Relaxed structures: Mo2Re2S5Se3

A uniaxial stress strained Mo2Re2S5Se3 along [010]. Positive strain is tensile. Indices refer to the conventional cell of the ordered crystal (Pm). The atoms and the rest of the lattice relaxed, so that the only stress is the imposed one.

Mo2Re2S5Se3 (Pm), relaxed in PBE+D3(BJ) (VASP):
{"group": "Pm", "cell": {"a": 5.523, "b": 3.152, "c": 12.33, "beta": 90.35}, "sites": [["Mo", "1a", 0.8532, 0, 0.2488], ["Mo", "1b", 0.6892, 0.5, 0.7539], ["Re", "1a", 0.1448, 0, 0.7543], ["Re", "1b", 0.3127, 0.5, 0.2491], ["S", "1a", 0.169, 0, 0.1172], ["S", "1a", 0.1715, 0, 0.3808], ["S", "1a", 0.8328, 0, 0.6216], ["S", "1a", 0.8358, 0, 0.8861], ["S", "1b", 0.3365, 0.5, 0.8732], ["Se", "1b", 0.3347, 0.5, 0.617], ["Se", "1b", 0.6576, 0.5, 0.1133], ["Se", "1b", 0.6623, 0.5, 0.3848]]}

Mo2Re2S5Se3 (Pm), -0.8% uniaxial strain along [010], relaxed in PBE+D3(BJ) (VASP):
{"group": "Pm", "cell": {"a": 5.532, "b": 3.126, "c": 12.359, "beta": 90.34}, "sites": [["Mo", "1a", 0.8535, 0, 0.2487], ["Mo", "1b", 0.6899, 0.5, 0.754], ["Re", "1a", 0.1446, 0, 0.7543], ["Re", "1b", 0.312, 0.5, 0.249], ["S", "1a", 0.168, 0, 0.1169], ["S", "1a", 0.1704, 0, 0.381], ["S", "1a", 0.8337, 0, 0.6214], ["S", "1a", 0.8367, 0, 0.8864], ["S", "1b", 0.3376, 0.5, 0.8732], ["Se", "1b", 0.3359, 0.5, 0.6171], ["Se", "1b", 0.6565, 0.5, 0.1133], ["Se", "1b", 0.6611, 0.5, 0.3847]]}

Mo2Re2S5Se3 (Pm), +0.8% uniaxial strain along [010], relaxed in PBE+D3(BJ) (VASP):
{"group": "Pm", "cell": {"a": 5.514, "b": 3.177, "c": 12.299, "beta": 90.37}, "sites": [["Mo", "1a", 0.8531, 0, 0.2488], ["Mo", "1b", 0.6885, 0.5, 0.7539], ["Re", "1a", 0.1449, 0, 0.7542], ["Re", "1b", 0.3133, 0.5, 0.2491], ["S", "1a", 0.1699, 0, 0.1176], ["S", "1a", 0.1726, 0, 0.3806], ["S", "1a", 0.8319, 0, 0.6217], ["S", "1a", 0.8348, 0, 0.8859], ["S", "1b", 0.3355, 0.5, 0.8731], ["Se", "1b", 0.3335, 0.5, 0.6169], ["Se", "1b", 0.6586, 0.5, 0.1133], ["Se", "1b", 0.6635, 0.5, 0.385]]}

Mo2Re2S5Se3 (Pm), +1.6% uniaxial strain along [010], relaxed in PBE+D3(BJ) (VASP):
{"group": "Pm", "cell": {"a": 5.506, "b": 3.202, "c": 12.269, "beta": 90.38}, "sites": [["Mo", "1a", 0.8526, 0, 0.2489], ["Mo", "1b", 0.6878, 0.5, 0.7538], ["Re", "1a", 0.1451, 0, 0.7541], ["Re", "1b", 0.3141, 0.5, 0.2491], ["S", "1a", 0.1708, 0, 0.118], ["S", "1a", 0.1736, 0, 0.3802], ["S", "1a", 0.831, 0, 0.6219], ["S", "1a", 0.8339, 0, 0.8857], ["S", "1b", 0.3344, 0.5, 0.873], ["Se", "1b", 0.3322, 0.5, 0.6169], ["Se", "1b", 0.6597, 0.5, 0.1133], ["Se", "1b", 0.6648, 0.5, 0.3851]]}

Mo2Re2S5Se3 (Pm), +1.6% uniaxial strain along [010], other dimensions held, relaxed in PBE+D3(BJ) (VASP):
{"group": "Pm", "cell": {"a": 5.523, "b": 3.202, "c": 12.329, "beta": 90.36}, "sites": [["Mo", "1a", 0.8533, 0, 0.2489], ["Mo", "1b", 0.688, 0.5, 0.7537], ["Re", "1a", 0.1449, 0, 0.7541], ["Re", "1b", 0.3135, 0.5, 0.2492], ["S", "1a", 0.1709, 0, 0.1186], ["S", "1a", 0.1734, 0, 0.3798], ["S", "1a", 0.8313, 0, 0.6225], ["S", "1a", 0.834, 0, 0.8849], ["S", "1b", 0.3344, 0.5, 0.8722], ["Se", "1b", 0.3326, 0.5, 0.6176], ["Se", "1b", 0.6594, 0.5, 0.1142], ["Se", "1b", 0.6642, 0.5, 0.3843]]}
